Relaxed structures: Ga2NAs

Films of Ga2NAs with (11-20) faces were cut to different thicknesses. Each has the bulk's composition, and bare surfaces. Indices refer to the conventional cell of the ordered crystal (R3m). The in-plane lattice was held at the bulk's, and all atoms relaxed.

The (11-20) surface of Ga2NAs (R3m), 3.6 Å film, relaxed in PBE:
8
Lattice="6.4329 -0.0009 0 -2.0516 5.9498 0 0 0 14.8165" pbc="T T F"
As 5.208 0.857 5.976
N 0.924 3.849 7.026
Ga 1.255 5.716 7.127
Ga -0.745 2.963 7.179
Ga -1.771 5.938 7.638
Ga 2.281 2.741 7.689
N 1.95 0.874 7.79
As 4.182 3.832 8.841

The (11-20) surface of Ga2NAs (R3m), 5.4 Å film, relaxed in PBE:
12
Lattice="6.4329 -0.0009 0 -2.0516 5.9498 0 0 0 16.633" pbc="T T F"
As 5.427 0.638 6.023
Ga -0.693 2.969 6.628
N 0.977 3.844 6.752
Ga 1.162 5.746 6.905
Ga 0.099 0.25 8.317
N 2.051 0.827 8.317
Ga 1.888 2.959 8.317
As 4.189 3.777 8.317
Ga 1.162 5.746 9.728
N 0.977 3.844 9.882
Ga -0.693 2.969 10.005
As 5.427 0.638 10.61

The (11-20) surface of Ga2NAs (R3m), 7.3 Å film, relaxed in PBE:
16
Lattice="6.4329 -0.0009 0 -2.0516 5.9498 0 0 0 18.4496" pbc="T T F"
As 5.39 0.65 5.882
Ga -0.671 2.904 6.733
N 0.966 3.848 6.965
Ga 1.239 5.763 7.054
Ga 0.174 0.189 8.039
N 2.063 0.8 8.28
Ga 1.921 2.909 8.363
As 4.253 3.759 8.394
As 5.279 0.784 10.056
Ga 0.896 5.884 10.087
N 1.037 3.775 10.17
Ga -0.851 3.163 10.411
Ga 2.264 2.788 11.395
N 1.991 0.873 11.484
Ga -1.697 5.879 11.717
As 4.364 3.625 12.567
